Relaxed structures: Pb4SnSe5

In Pb4SnSe5, every Se atom was replaced by S or Te. Each began in the structure of Pb4SnSe5, and the atoms and the lattice relaxed within its symmetry.

Pb4SnSe5 (R-3m), relaxed in LDA (CP2K):
{"group": "R-3m", "cell": {"a": 4.229, "c": 51.829}, "sites": [["Pb", "6c", 0, 0, 0.1007], ["Pb", "6c", 0, 0, 0.2998], ["Se", "3a", 0, 0, 0], ["Se", "6c", 0, 0, 0.1988], ["Se", "6c", 0, 0, 0.4005], ["Sn", "3b", 0, 0, 0.5]]}

Pb4SnS5 (R-3m), relaxed in LDA (CP2K):
{"group": "R-3m", "cell": {"a": 4.091, "c": 50.114}, "sites": [["Pb", "6c", 0, 0, 0.1008], ["Pb", "6c", 0, 0, 0.2997], ["S", "3a", 0, 0, 0], ["S", "6c", 0, 0, 0.1986], ["S", "6c", 0, 0, 0.4006], ["Sn", "3b", 0, 0, 0.5]]}

Pb4SnTe5 (R-3m), relaxed in HSE06 (our DFT code):
{"group": "R-3m", "cell": {"a": 4.585, "c": 56.204}, "sites": [["Pb", "6c", 0, 0, 0.101], ["Pb", "6c", 0, 0, 0.2997], ["Sn", "3b", 0, 0, 0.5], ["Te", "3a", 0, 0, 0], ["Te", "6c", 0, 0, 0.1984], ["Te", "6c", 0, 0, 0.4007]]}

Pb4SnTe5 (R-3m), relaxed in LDA (CP2K):
{"group": "R-3m", "cell": {"a": 4.478, "c": 54.887}, "sites": [["Pb", "6c", 0, 0, 0.1007], ["Pb", "6c", 0, 0, 0.2998], ["Sn", "3b", 0, 0, 0.5], ["Te", "3a", 0, 0, 0], ["Te", "6c", 0, 0, 0.1989], ["Te", "6c", 0, 0, 0.4005]]}

Pb4SnS5 (R-3m), held on the lattice of Pb4SnSe5, relaxed in HSE06 (our DFT code):
{"group": "R-3m", "cell": {"a": 4.342, "c": 53.197}, "sites": [["Pb", "6c", 0, 0, 0.1009], ["Pb", "6c", 0, 0, 0.2997], ["S", "3a", 0, 0, 0], ["S", "6c", 0, 0, 0.1987], ["S", "6c", 0, 0, 0.4006], ["Sn", "3b", 0, 0, 0.5]]}

Pb4SnS5 (R-3m), held on the lattice of Pb4SnSe5, relaxed in PBEsol (our DFT code):
{"group": "R-3m", "cell": {"a": 4.292, "c": 52.6}, "sites": [["Pb", "6c", 0, 0, 0.1009], ["Pb", "6c", 0, 0, 0.2997], ["S", "3a", 0, 0, 0], ["S", "6c", 0, 0, 0.1985], ["S", "6c", 0, 0, 0.4007], ["Sn", "3b", 0, 0, 0.5]]}

Pb4SnS5 (R-3m), held on the lattice of Pb4SnSe5, relaxed in r2SCAN (our DFT code):
{"group": "R-3m", "cell": {"a": 4.346, "c": 53.252}, "sites": [["Pb", "6c", 0, 0, 0.1009], ["Pb", "6c", 0, 0, 0.2997], ["S", "3a", 0, 0, 0], ["S", "6c", 0, 0, 0.1986], ["S", "6c", 0, 0, 0.4006], ["Sn", "3b", 0, 0, 0.5]]}

Pb4SnS5 (R-3m), held on the lattice of Pb4SnSe5, relaxed in LDA (CP2K):
{"group": "R-3m", "cell": {"a": 4.229, "c": 51.835}, "sites": [["Pb", "6c", 0, 0, 0.1006], ["Pb", "6c", 0, 0, 0.2998], ["S", "3a", 0, 0, 0], ["S", "6c", 0, 0, 0.1989], ["S", "6c", 0, 0, 0.4005], ["Sn", "3b", 0, 0, 0.5]]}
